Relaxed structures: Al2SiO5

Films of Al2SiO5 with (001) faces were cut to different thicknesses. Each has the bulk's composition, and bare surfaces. Indices refer to the conventional cell of the ordered crystal (Cmcm). The in-plane lattice was held at the bulk's, and all atoms relaxed.

The (001) surface of Al2SiO5 (Cmcm), 4.5 Å film, relaxed in PBEsol (VASP):
8
Lattice="4.937 0.0011 0 -1.277 3.3123 0 0 0 16.3233" pbc="T T F"
O 0.916 2.256 6.708
Al 1.124 0.433 6.764
O 3.204 3.137 6.902
O 2.294 0.884 8.162
Si 2.194 2.748 8.162
O 3.204 3.137 9.421
Al 1.124 0.433 9.559
O 0.916 2.256 9.615

The (001) surface of Al2SiO5 (Cmcm), 9.1 Å film, relaxed in PBEsol (VASP):
16
Lattice="4.937 0.0011 0 -1.277 3.3123 0 0 0 20.872" pbc="T T F"
O 2.324 2.798 6.745
O -0.083 1.87 7.243
Al 0.105 0.04 7.481
Si 1.334 2.416 7.94
O 1.823 0.703 8.221
O 3.304 3.176 9.239
O 0.975 2.278 9.744
Al 1.173 0.452 10.067
Al 2.487 2.861 10.806
O 2.685 1.035 11.128
O 0.356 0.137 11.633
O 1.837 2.611 12.651
Si 2.326 0.897 12.932
Al 3.555 3.273 13.391
O 3.743 1.443 13.629
O 1.336 0.515 14.127

The (001) surface of Al2SiO5 (Cmcm), 13.6 Å film, relaxed in PBEsol (VASP):
24
Lattice="4.937 0.0011 0 -1.277 3.3123 0 0 0 25.4208" pbc="T T F"
O 2.835 2.995 6.697
O 0.511 2.099 7.243
Al 0.669 0.258 7.31
Si 1.976 2.664 8.039
O 2.276 0.877 8.277
O 3.45 3.233 9.144
O 1.222 2.374 9.791
Al 1.39 0.536 9.929
Al 2.658 2.927 10.968
O 2.875 1.108 11.256
O 0.607 0.234 11.511
Si 1.753 0.676 12.71
O 1.562 2.504 12.71
O 0.607 0.234 13.91
O 2.875 1.108 14.165
Al 2.658 2.927 14.452
Al 1.39 0.536 15.492
O 1.222 2.374 15.63
O 3.45 3.233 16.276
O 2.276 0.877 17.144
Si 1.976 2.664 17.381
Al 0.669 0.258 18.111
O 0.511 2.099 18.178
O 2.835 2.995 18.724
